Relaxed structures from a DFT study of B on Ti's site in SrTiO3 (Pm-3m)

They can include metastable forms and reference structures, such as a clean host or a free molecule. Learned potentials proposed many of the starting structures, and made any amorphous part.

A periodic cell (BO36Sr12Ti11, net moment 1 μB), relaxed in DD-RSH-CAM:
60
Lattice="3.9067 7.8133 3.9067 3.9067 3.9067 -7.8133 -3.9067 7.8133 -3.9067" pbc="T T T"
O 1.912 7.863 -9.688
Ti 1.896 9.68 -9.723
O 0.031 9.858 -9.745
B 1.373 13.021 -9.237
O 1.815 13.426 -7.993
Sr 3.765 15.483 -7.951
Sr 3.833 11.744 -7.87
O 1.985 5.826 -7.794
Sr 3.96 7.759 -7.758
O 1.978 9.871 -7.835
Sr -0.14 11.569 -7.658
O 2.041 15.607 -6.068
Ti -2.026 9.695 -5.988
O 3.904 13.612 -5.951
O 2.178 7.809 -5.909
O 0.061 9.632 -5.913
Ti 5.798 9.755 -5.891
O 3.915 9.972 -5.898
O 1.88 3.935 -5.776
O 4.061 5.655 -5.79
Ti 1.877 5.825 -5.843
O 0.061 6.019 -5.836
O 5.782 8.028 -5.757
Ti 1.957 9.727 -5.836
O 1.86 11.748 -5.762
Ti 1.901 13.625 -5.768
O -2.017 7.849 -5.721
O -1.906 10.079 -4.069
Sr 3.941 7.714 -3.963
O -1.936 5.84 -3.904
O 1.99 5.88 -3.885
O 2.035 9.71 -3.942
O 5.913 9.956 -3.908
Sr 3.91 11.703 -3.932
Sr 7.772 11.714 -3.864
O 2.013 13.816 -3.94
Sr 3.934 15.59 -3.924
O 1.983 17.472 -3.938
Sr -0.06 7.914 -3.822
Sr -0.046 11.697 -3.819
O 0.013 2.034 -2.005
O 0.006 5.879 -1.975
O -1.965 8.006 -2.023
O 3.999 9.689 -1.977
Ti 5.832 9.724 -2.048
Ti 1.95 9.786 -1.974
O 0.216 9.888 -2.001
O 2.141 11.791 -2.033
O 0.069 13.636 -1.991
O 2.027 3.854 -1.938
Ti 1.915 5.923 -1.947
O 3.927 5.93 -1.933
O 1.947 7.811 -1.909
Ti 1.905 13.668 -1.874
O 1.967 5.862 -0.028
Sr 3.853 7.801 -0.039
O 2.025 9.879 -0.007
Sr 3.876 11.735 -0.006
O 2.072 7.908 1.876
Ti 1.939 9.716 1.904
